Monoclinic MgGeSn2N4 from first principles

This crystal was modelled from MgGeSi2N4 (C2; itself made from MgSiN2 by substitution) by replacing Si by Sn.

The geometry is from r2SCAN (VASP, 520 eV cutoff) under symmetry constraints. Single-point runs followed with the hybrid HSE06@PBE (GPAW). Values from PBE (GPAW) follow a separate relaxation.

Computing times, on virtual CPUs of a shared server
Method | k-points | One run
r2SCAN (VASP) | 6×6×3 | not given
r2SCAN (GPAW) | 6×6×3 | 86 min on 8 CPUs
PBE (GPAW) | 6×6×3 | 10 min on 8 CPUs
HSE06@PBE (GPAW) | 3×3×2 | 5.2 min on 6 CPUs
One run is the wall time to compute the 16-atom cell from scratch, at fixed geometry with those k-points, plus any analysis of its bands, orbitals and charges, which differs between methods.

The HSE06@PBE k-mesh misses a band edge, which was reached by a step of 0.37 eV along the r2SCAN bands.

Property | r2SCAN | HSE06@PBE | PBE
Band gap (eV) | 1.09 | 1.52 | 0.87
Formation energy (eV/atom) | −0.004 | n/a | 0.139
Volume per atom (Å³) | 14.63 | n/a | 15.08
Harmonic-mean electron mass (m_e) | 0.414 | n/a | n/a
Harmonic-mean hole mass (m_e) | 0.85 | n/a | n/a

In r2SCAN the gap is indirect.

At 0 K, the machine-learned potential PET-OMat-S finds no imaginary vibration in a supercell of 64 atoms.

The crystal is monoclinic (C2). Its primitive cell in fractional coordinates:
a, b, c = 5.365, 5.365, 10.811 Å; α, β, γ = 115.36°, 115.36°, 59.94°
N 0.1366 0.2546 0.784
N 0.8714 0.1286 0
N 0.7454 0.8634 0.216
N 0.5651 0.6726 0.863
N 0.0769 0.2449 0.3218
N 0.7868 0.2132 0.5
N 0.7551 0.9231 0.6782
N 0.3274 0.4349 0.137
Mg 0.2402 0.0801 0.9528
Mg 0.9199 0.7598 0.0472
Sn 0.5424 0.2746 0.8258
Sn 0.7272 0.5679 0.6879
Sn 0.4321 0.2728 0.3121
Sn 0.7254 0.4576 0.1742
Ge 0.0942 0.9463 0.3765
Ge 0.0537 0.9058 0.6235